Crystal record: Sb3AsBi12 (R3m)

This crystal was modelled from AsP3 (R3m) by replacing 75% of the As by Sb in an ordered pattern, then replacing P by Bi.

How was it computed?
The geometry is from r2SCAN+rVV10 (VASP, 520 eV cutoff) under symmetry constraints. Values from rev-vdW-DF2 (Quantum ESPRESSO) follow a separate relaxation.

Computing times, on virtual CPUs of a shared Intel Xeon server
Method | k-points | One run
r2SCAN+rVV10 (VASP) | 4×4×4 | not given
rev-vdW-DF2 (Quantum ESPRESSO) | 4×4×4 | 4.6 min on 16 CPUs
r2SCAN (VASP) | 4×4×4 | not given
rMS-RPBEl (VASP) | 4×4×4 | not given
One run is the wall time to compute the 16-atom cell from scratch, at fixed geometry with those k-points, plus any analysis of its bands, orbitals and charges, which differs between methods.

The density of states is a broadened average over interpolated bands, and can be 20% or more from the value at the Fermi level itself.

Where are the atoms?
The crystal is trigonal, R3m (No. 160, hexagonal axes), with a = 8.692 Å, c = 25.618 Å. Its sites are Bi 9b (0.3360, 0.1680, 0.0118), 3a (0, 0, 0.3409), 9b (0.0143, 0.5072, 0.1241), 3a (0, 0, 0.1227), 3a (0, 0, 0.9464), 9b (0.1694, 0.3387, 0.2767); Sb 9b (0.3339, 0.1670, 0.1854); As 3a (0, 0, 0.5158).

What does the calculation predict?
Property | r2SCAN+rVV10 | rev-vdW-DF2
Formation energy (eV/atom) | 0.038 | 0.043
Volume per atom (Å³) | 34.92 | 34.76
Density of states within 0.4 eV of E_F (states/eV per atom) | 0.17 | 0.23

It has no band gap in r2SCAN+rVV10, and the states at the Fermi level are mainly Bi p. With 6×6×6 k-points in place of 4×4×4, r2SCAN+rVV10 gives a density of states within 0.4 eV of E_F of 0.20 states/eV per atom.

What is known of its stability?
In r2SCAN+rVV10 it is unstable against its elements.